Relaxed structures: Cu2Sb3

Films of Cu2Sb3 with (10-11) faces were cut to different thicknesses. Each has the bulk's composition, and bare surfaces. The in-plane lattice was held at the bulk's, and all atoms relaxed.

Cu2Sb3 (R-3c), relaxed in LDA (SIESTA):
{"group": "R-3c", "cell": {"a": 6.983, "c": 14.83}, "sites": [["Cu", "12c", 0, 0, 0.1663], ["Sb", "18e", 0, 0.3451, 0.25]]}

The (10-11) surface of Cu2Sb3 (R-3c), 5.6 Å film, relaxed in PBEsol (our DFT code):
10
Lattice="6.3997 0 0 -2.5759 5.8584 0 0 0 17.5744" pbc="T T F"
Sb -0.659 2.168 6.755
Sb 3.204 4.925 7.472
Sb 2.97 1.183 7.558
Cu -0.64 4.467 7.905
Cu 1.334 3.07 8.374
Cu 5.066 1.108 9.201
Cu -1.936 5.569 9.669
Sb 3.43 2.995 10.016
Sb 0.62 5.111 10.102
Sb 0.659 2.01 10.82

The (10-11) surface of Cu2Sb3 (R-3c), 8.4 Å film, relaxed in PBEsol (our DFT code):
15
Lattice="6.3997 0 0 -2.5759 5.8584 0 0 0 20.3805" pbc="T T F"
Sb 2.389 1.202 6.846
Cu -0.721 4.536 7.169
Sb 5.286 1.949 7.336
Cu 1.281 3.273 7.881
Sb 3.348 4.87 8.078
Sb 0.385 5.442 9.342
Cu 5.122 0.901 9.815
Sb 0.975 2.175 10.19
Cu -1.861 5.459 10.565
Sb 4.203 2.95 11.038
Sb 2.487 5.432 12.302
Cu 1.857 2.897 12.499
Sb 1.608 0.172 13.045
Cu 3.819 1.573 13.211
Sb -0.485 3.078 13.534

The (10-11) surface of Cu2Sb3 (R-3c), 8.4 Å film, relaxed in LDA (SIESTA):
15
Lattice="6.3791 0.0054 0 -2.5626 5.8418 0 0 0 20.3805" pbc="T T F"
Sb 2.441 1.174 6.862
Cu -0.654 4.494 7.214
Sb 5.307 1.917 7.298
Cu 1.328 3.248 7.871
Sb 3.364 4.86 8.058
Sb 0.403 5.379 9.427
Cu 5.12 0.886 9.802
Sb 0.979 2.179 10.19
Cu -1.871 5.449 10.579
Sb 4.14 2.94 10.953
Sb 2.473 5.441 12.323
Cu 1.817 2.929 12.509
Sb 1.559 0.193 13.082
Cu 3.756 1.616 13.166
Sb -0.529 3.113 13.518

The (10-11) surface of Cu2Sb3 (R-3c), 11.2 Å film, relaxed in PBEsol (our DFT code):
20
Lattice="6.3997 0 0 -2.5759 5.8584 0 0 0 23.1865" pbc="T T F"
Sb 2.469 1.144 6.901
Cu -0.691 4.472 7.165
Sb 5.335 1.888 7.411
Cu 1.304 3.198 7.905
Sb 3.396 4.762 8.147
Sb 0.421 5.361 9.333
Cu 5.173 0.841 9.818
Sb 1.04 2.163 10.252
Cu -1.846 5.335 10.55
Sb 3.983 2.818 10.899
Sb 2.417 5.536 12.288
Cu 1.846 3.019 12.637
Sb 1.536 0.332 12.934
Cu 3.802 1.655 13.368
Sb -0.421 2.993 13.854
Sb 3.003 3.592 15.04
Cu -1.304 5.156 15.281
Sb 3.641 0.608 15.775
Cu 0.691 3.882 16.021
Sb 0.107 1.352 16.286

The (10-11) surface of Cu2Sb3 (R-3c), 11.2 Å film, relaxed in LDA (SIESTA):
20
Lattice="6.3791 0.0054 0 -2.5626 5.8418 0 0 0 23.1865" pbc="T T F"
Sb 2.504 1.113 6.905
Cu -0.633 4.424 7.189
Sb 5.344 1.849 7.398
Cu 1.341 3.174 7.897
Sb 3.41 4.747 8.128
Sb 0.43 5.324 9.393
Cu 5.164 0.822 9.827
Sb 1.021 2.176 10.254
Cu -1.851 5.321 10.554
Sb 3.973 2.812 10.875
Sb 2.413 5.527 12.311
Cu 1.858 3.013 12.632
Sb 1.549 0.316 12.933
Cu 3.784 1.675 13.359
Sb -0.423 3.01 13.794
Sb 2.976 3.592 15.058
Cu -1.334 5.16 15.289
Sb 3.605 0.648 15.788
Cu 0.64 3.909 15.998
Sb 0.066 1.379 16.281
